Relaxed structures: Fe23B6

In Fe23B6, one B atom in 6 was replaced by C or O. All runs used one cell of 29 atoms, in which the atoms and the lattice relaxed.

Fe23B6 (Fm-3m), spin-polarized, relaxed in PBEsol (Quantum ESPRESSO):
{"group": "Fm-3m", "cell": {"a": 10.448}, "sites": [["B", "24e", 0, 0, 0.2761], ["Fe", "4a", 0, 0, 0], ["Fe", "8c", 0.25, 0.25, 0.25], ["Fe", "32f", 0.1191, 0.1191, 0.3809], ["Fe", "48h", 0, 0.1712, 0.1712]]}

C substituting for B in Fe23B6 (Fm-3m), 1 in 6, spin-polarized, relaxed in PBEsol (Quantum ESPRESSO):
{"group": "I4mm", "cell": {"a": 7.369, "c": 10.444}, "sites": [["B", "2a", 0, 0, 0.7248], ["B", "8c", 0.2247, 0.2247, 0.5009], ["C", "2a", 0, 0, 0.2806], ["Fe", "2a", 0, 0, 0.9934], ["Fe", "4b", 0, 0.5, 0.2516], ["Fe", "8c", 0.1672, 0.1672, 0.1709], ["Fe", "8c", 0.1726, 0.1726, 0.8276], ["Fe", "8d", 0, 0.2341, 0.381], ["Fe", "8d", 0, 0.2391, 0.6197], ["Fe", "8d", 0, 0.3427, 0.9994]]}

O substituting for B in Fe23B6 (Fm-3m), 1 in 6, spin-polarized, relaxed in PBEsol (Quantum ESPRESSO):
{"group": "I4mm", "cell": {"a": 7.4, "c": 10.525}, "sites": [["B", "2a", 0, 0, 0.7255], ["B", "8c", 0.2259, 0.2259, 0.5012], ["Fe", "2a", 0, 0, 0.993], ["Fe", "4b", 0, 0.5, 0.25], ["Fe", "8c", 0.1701, 0.1701, 0.1686], ["Fe", "8c", 0.1728, 0.1728, 0.827], ["Fe", "8d", 0, 0.237, 0.6187], ["Fe", "8d", 0, 0.2413, 0.3838], ["Fe", "8d", 0, 0.3427, 0.9987], ["O", "2a", 0, 0, 0.2889]]}
